Relaxed structures: CdSn5O6

Sheets with different numbers of layers were taken from layered CdSn5O6, stacked as in the bulk. Each sheet stands free in vacuum, and its atoms and in-plane lattice relaxed.

CdSn5O6 (Pm), relaxed in PBE+D3(BJ) (VASP):
{"group": "Pm", "cell": {"a": 6.03, "b": 3.897, "c": 8.927, "beta": 97.24}, "sites": [["Cd", "1a", 0.3179, 0, 0.9116], ["O", "1a", 0.3428, 0, 0.6567], ["O", "1a", 0.6607, 0, 0.3249], ["O", "1a", 0.977, 0, 0.0092], ["O", "1b", 0.153, 0.5, 0.8333], ["O", "1b", 0.511, 0.5, 0.4917], ["O", "1b", 0.8465, 0.5, 0.1792], ["Sn", "1a", 0.0029, 0, 0.2539], ["Sn", "1a", 0.6663, 0, 0.5774], ["Sn", "1b", 0.1729, 0.5, 0.5889], ["Sn", "1b", 0.5099, 0.5, 0.2482], ["Sn", "1b", 0.839, 0.5, 0.925]]}

A sheet of CdSn5O6 (Pm), 1 layer, relaxed in PBE+D3(BJ) (VASP):
12
Lattice="10.7964 0 0 0 4.1994 0 0 0 15.3388" pbc="T T F"
Sn 3.733 2.1 6.485
Sn 10.662 2.1 6.485
Sn 7.198 2.1 6.603
O 3.82 0 7.413
O 10.575 0 7.413
O 7.198 0 7.601
O 1.799 2.1 7.688
O 5.442 2.1 7.919
O 8.953 2.1 7.919
Cd 1.799 0 8.35
Sn 5.406 0 8.874
Sn 8.989 0 8.874

A sheet of CdSn5O6 (Pm), 2 layers, relaxed in PBE+D3(BJ) (VASP):
24
Lattice="11.1016 0 0 0 4.0766 0 0 0 20.0274" pbc="T T F"
Sn 3.778 2.038 6.503
Sn 7.405 2.038 6.479
Sn 11.056 2.038 6.489
O 3.888 0 7.525
O 7.409 0 7.524
O 10.944 0 7.512
O 1.86 2.038 7.636
O 5.633 2.038 7.806
O 9.195 2.038 7.777
Cd 1.862 0 8.56
Sn 5.611 0 8.796
Sn 9.22 0 8.775
Sn 3.542 2.038 11.183
Sn 7.499 2.038 11.244
Sn 0.028 2.038 11.261
O 3.429 0 12.133
O 0.035 0 12.274
O 7.562 0 12.344
O 5.424 2.038 12.339
O 9.368 2.038 12.525
O 1.786 2.038 12.589
Cd 5.475 0 13.088
Sn 1.815 0 13.575
Sn 9.33 0 13.578
